Crystal record: Rb2SrCd2S4 (C2/m)

The starting structure is a calculated one from the Alexandria database (agm004563090).

We optimised the atoms and lattice with plane-wave r2SCAN in our DFT code, keeping the symmetry. We then ran the hybrid HSE06 (VASP) on the result. For comparison we relaxed it with PBEsol (our DFT code) and the machine-learned potential PET-OMAD-S.

Computing times, on virtual CPUs of a shared Intel Xeon server
Method | k-points | One run
r2SCAN (our DFT code) | 6×3×6 | 2.2 min on 1 CPU
PBEsol (our DFT code) | 6×3×6 | 86 s on 1 CPU
r2SCAN+D3(BJ) (our DFT code) | 6×3×6 | 61 s on 1 CPU
TM (VASP) | 6×3×6 | not given
HSE06 (VASP) | 3×2×3 | not given
DD-RSH-CAM (our DFT code) | 3×2×3 | 2.5 min on 1 CPU
PET-OMAD-S | n/a | under 1 s on 1 CPU
One run is the wall time to compute the 9-atom cell from scratch, at fixed geometry with those k-points, plus any analysis of its bands, orbitals and charges, which differs between methods. One run of DD-RSH-CAM (our DFT code) leaves out the run for its permittivity.

The formation energy's elemental references include the S8 molecule.

Property | Method and value
Band gap (eV) | r2SCAN gives 2.18, HSE06 gives 2.77, PBEsol gives 1.68
Formation energy (eV/atom) | r2SCAN gives −1.402, PBEsol gives −1.196, PET-OMAD-S gives −1.187
Volume per atom (Å³) | r2SCAN gives 28.97, PBEsol gives 27.87, PET-OMAD-S gives 27.88
Mean static permittivity | r2SCAN gives 9.7, PBEsol gives 10.6
Bulk modulus (GPa) | PBEsol gives 26, PET-OMAD-S gives 25
Harmonic-mean electron mass (m_e) | r2SCAN gives 0.301, PBEsol gives 0.264
Harmonic-mean hole mass (m_e) | PBEsol gives 1.05
Long-wavelength refractive index | r2SCAN gives 2.02, PBEsol gives 2.14

In r2SCAN the gap is nearly direct; the valence edge is mainly S p. The hybrid DD-RSH-CAM in our DFT code disagrees on the band gap, giving 3.62 eV.

At 0 K, r2SCAN finds no imaginary vibration at the zone centre.

Monoclinic, C2/m (No. 12), with a = 16.240 Å, b = 4.267 Å, c = 7.997 Å, β = 109.7°
S 4i (0.2074, 0, 0.176), 4i (0.4790, 0, 0.241)
Rb 4i (0.1230, 0, 0.543)
Sr 2a (0, 0, 0)
Cd 4i (0.3294, 0, 0.022)